Relaxed structures: BN

Biaxial strain was applied to BN in the (0001) plane. Positive strain is tensile. The atoms and the rest of the lattice relaxed, so that the only stress is the imposed one.

BN (P63mc), -0.75% biaxial strain in the (0001) plane, relaxed in PBE (GPAW):
{"group": "P6_3mc", "cell": {"a": 2.534, "c": 4.226}, "sites": [["B", "2b", "1/3", "2/3", 0.0003], ["N", "2b", "1/3", "2/3", 0.3747]]}

BN (P63mc), -1.5% biaxial strain in the (0001) plane, relaxed in PBE (GPAW):
{"group": "P6_3mc", "cell": {"a": 2.515, "c": 4.23}, "sites": [["B", "2b", "1/3", "2/3", 0.0004], ["N", "2b", "1/3", "2/3", 0.3746]]}

BN (P63mc), -2.25% biaxial strain in the (0001) plane, relaxed in PBE (GPAW):
{"group": "P6_3mc", "cell": {"a": 2.496, "c": 4.233}, "sites": [["B", "2b", "1/3", "2/3", 0.0006], ["N", "2b", "1/3", "2/3", 0.3744]]}

BN (P63mc), -2.25% biaxial strain in the (0001) plane, other dimensions held, relaxed in PBE (GPAW):
{"group": "P6_3mc", "cell": {"a": 2.496, "c": 4.222}, "sites": [["B", "2b", "1/3", "2/3", 0.0006], ["N", "2b", "1/3", "2/3", 0.3744]]}
